Hf2Zr3N4 (P-3m1)

The starting structure is a calculated one from the Alexandria database (agm005690142).

r2SCAN: meta-GGA DFT (our DFT code), gave the structure
HSE06: hybrid DFT (our DFT code), at the r2SCAN geometry
PBEsol: plane-wave DFT (our DFT code), relaxed for itself
SevenNet-l3i5: machine-learned potential, relaxed for itself

Computing times, on virtual CPUs of a shared AMD EPYC server
Method | k-points | One run
r2SCAN (our DFT code) | 12×12×3 | 48 s on 1 CPU
r2SCAN (VASP) | 12×12×3 | not given
PBEsol (our DFT code) | 12×12×3 | 26 s on 1 CPU
r2SCAN+SOC (our DFT code) | 12×12×3 | 1.8 min on 1 CPU
HSE06 (our DFT code) | 11×11×3 | 72 s on 6 CPUs
HISS (our DFT code) | 11×11×3 | 74 s on 6 CPUs
SevenNet-l3i5 | n/a | under 1 s on 1 CPU
One run is the wall time to compute the 9-atom cell from scratch, at fixed geometry with those k-points, plus any analysis of its bands, orbitals and charges, which differs between methods.

HSE06 tends to make a metal's bands too wide and its moments too large, so a GGA is often nearer to measurement. The density of states is a broadened average over interpolated bands, and can be 20% or more from the value at the Fermi level itself.

The crystal is trigonal (P-3m1). Its primitive cell in fractional coordinates:
a, b, c = 3.23, 3.229, 13.189 Å; α, β, γ = 90°, 90°, 120°
N 0 0 0.2951
N 0 0 0.7049
N 0.3333 0.6667 0.8956
N 0.6667 0.3333 0.1044
Zr 0 0 0
Zr 0.3333 0.6667 0.5996
Zr 0.6667 0.3333 0.4004
Hf 0.3333 0.6667 0.2011
Hf 0.6667 0.3333 0.7989

Formation energy (eV/atom): r2SCAN gives −1.737, PBEsol gives −1.713, SevenNet-l3i5 gives −1.621
Volume per atom (Å³): r2SCAN gives 13.24, PBEsol gives 12.95, SevenNet-l3i5 gives 13.37
Density of states at E_F (states/eV per atom): r2SCAN gives 0.43, HSE06 gives 0.33, PBEsol gives 0.54
Highest phonon at Γ (cm⁻¹): PBEsol gives 524, SevenNet-l3i5 gives 528

It has no band gap in r2SCAN, and the states at the Fermi level are mainly Zr d. It has none in HSE06 or HISS either.

At 0 K, PBEsol finds it unstable against strain.